Relaxed structures: BaSrCdF6

In BaSrCdF6, every F atom was replaced by Cl or Br. Each began in the structure of BaSrCdF6, and the atoms and the lattice relaxed within its symmetry.

BaSrCdF6 (Imm2), relaxed in BLYP (Quantum ESPRESSO):
{"group": "Imm2", "cell": {"a": 4.23, "b": 5.963, "c": 12.44}, "sites": [["Ba", "2a", 0, 0, 0.3352], ["Cd", "2a", 0, 0, 0.002], ["F", "4d", 0, 0.2268, 0.8398], ["F", "4d", 0, 0.2524, 0.1541], ["F", "4d", 0, 0.2706, 0.5063], ["Sr", "2a", 0, 0, 0.6626]]}

BaSrCdF6 (Imm2), relaxed in r2SCAN+SOC (our DFT code):
{"group": "Imm2", "cell": {"a": 4.114, "b": 5.837, "c": 12.139}, "sites": [["Ba", "2a", 0, 0, 0.3354], ["Cd", "2a", 0, 0, 0.0019], ["F", "4d", 0, 0.2251, 0.8408], ["F", "4d", 0, 0.2511, 0.1534], ["F", "4d", 0, 0.274, 0.5059], ["Sr", "2a", 0, 0, 0.6626]]}

BaSrCdF6 (Imm2), relaxed in HSE06 (our DFT code):
{"group": "Imm2", "cell": {"a": 4.139, "b": 5.847, "c": 12.187}, "sites": [["Ba", "2a", 0, 0, 0.3354], ["Cd", "2a", 0, 0, 0.0018], ["F", "4d", 0, 0.2267, 0.8406], ["F", "4d", 0, 0.2509, 0.1538], ["F", "4d", 0, 0.2719, 0.5057], ["Sr", "2a", 0, 0, 0.6626]]}

BaSrCdF6 (Imm2), relaxed in vdW-DF2 (SIESTA):
{"group": "Imm2", "cell": {"a": 4.217, "b": 5.962, "c": 12.44}, "sites": [["Ba", "2a", 0, 0, 0.335], ["Cd", "2a", 0, 0, 0.0019], ["F", "4d", 0, 0.2272, 0.839], ["F", "4d", 0, 0.2533, 0.1549], ["F", "4d", 0, 0.2714, 0.5061], ["Sr", "2a", 0, 0, 0.6631]]}

BaSrCdCl6 (Imm2), unstable to distortion according to a learned potential, relaxed in PBEsol (our DFT code):
{"group": "Imm2", "cell": {"a": 5.01, "b": 6.907, "c": 14.089}, "sites": [["Ba", "2a", 0, 0, 0.3355], ["Cd", "2a", 0, 0, 0.0017], ["Cl", "4d", 0, 0.2344, 0.8425], ["Cl", "4d", 0, 0.2502, 0.1533], ["Cl", "4d", 0, 0.2719, 0.5043], ["Sr", "2a", 0, 0, 0.6627]]}

BaSrCdCl6 (Imm2), unstable to distortion according to a learned potential, relaxed in r2SCAN+SOC (our DFT code):
{"group": "Imm2", "cell": {"a": 5.102, "b": 6.993, "c": 14.203}, "sites": [["Ba", "2a", 0, 0, 0.3355], ["Cd", "2a", 0, 0, 0.0018], ["Cl", "4d", 0, 0.2346, 0.8428], ["Cl", "4d", 0, 0.2505, 0.1527], ["Cl", "4d", 0, 0.2717, 0.5045], ["Sr", "2a", 0, 0, 0.6626]]}

BaSrCdCl6 (Imm2), unstable to distortion according to a learned potential, relaxed in HSE06 (our DFT code):
{"group": "Imm2", "cell": {"a": 5.169, "b": 6.998, "c": 14.116}, "sites": [["Ba", "2a", 0, 0, 0.3357], ["Cd", "2a", 0, 0, 0.0018], ["Cl", "4d", 0, 0.2356, 0.8434], ["Cl", "4d", 0, 0.2504, 0.152], ["Cl", "4d", 0, 0.2706, 0.5046], ["Sr", "2a", 0, 0, 0.6623]]}

BaSrCdBr6 (Imm2), unstable to distortion according to a learned potential, relaxed in PBEsol (our DFT code):
{"group": "Imm2", "cell": {"a": 5.438, "b": 7.298, "c": 14.536}, "sites": [["Ba", "2a", 0, 0, 0.3356], ["Br", "4d", 0, 0.2394, 0.8438], ["Br", "4d", 0, 0.2527, 0.1519], ["Br", "4d", 0, 0.2721, 0.5043], ["Cd", "2a", 0, 0, 0.0016], ["Sr", "2a", 0, 0, 0.6627]]}

BaSrCdBr6 (Imm2), unstable to distortion according to a learned potential, relaxed in BLYP (Quantum ESPRESSO) (doubtful: it relaxed to a cell whose proportions differ from the given one's by over 8%):
{"group": "Imm2", "cell": {"a": 6.18, "b": 7.668, "c": 14.348}, "sites": [["Ba", "2a", 0, 0, 0.3357], ["Br", "4d", 0, 0.2428, 0.8458], ["Br", "4d", 0, 0.2539, 0.1474], ["Br", "4d", 0, 0.2669, 0.5067], ["Cd", "2a", 0, 0, 0.0012], ["Sr", "2a", 0, 0, 0.6632]]}

BaSrCdBr6 (Imm2), unstable to distortion according to a learned potential, relaxed in r2SCAN+SOC (our DFT code):
{"group": "Imm2", "cell": {"a": 5.616, "b": 7.407, "c": 14.538}, "sites": [["Ba", "2a", 0, 0, 0.3355], ["Br", "4d", 0, 0.2405, 0.8447], ["Br", "4d", 0, 0.2534, 0.1506], ["Br", "4d", 0, 0.2716, 0.5047], ["Cd", "2a", 0, 0, 0.0016], ["Sr", "2a", 0, 0, 0.6628]]}

BaSrCdBr6 (Imm2), unstable to distortion according to a learned potential, relaxed in HSE06 (our DFT code):
{"group": "Imm2", "cell": {"a": 5.741, "b": 7.425, "c": 14.359}, "sites": [["Ba", "2a", 0, 0, 0.3356], ["Br", "4d", 0, 0.2412, 0.8458], ["Br", "4d", 0, 0.2531, 0.1491], ["Br", "4d", 0, 0.2704, 0.5051], ["Cd", "2a", 0, 0, 0.0015], ["Sr", "2a", 0, 0, 0.6629]]}

BaSrCdBr6 (Imm2), unstable to distortion according to a learned potential, relaxed in vdW-DF2 (SIESTA):
{"group": "Imm2", "cell": {"a": 5.652, "b": 7.59, "c": 15.126}, "sites": [["Ba", "2a", 0, 0, 0.3355], ["Br", "4d", 0, 0.242, 0.8404], ["Br", "4d", 0, 0.2566, 0.1548], ["Br", "4d", 0, 0.2706, 0.5047], ["Cd", "2a", 0, 0, 0.002], ["Sr", "2a", 0, 0, 0.6628]]}
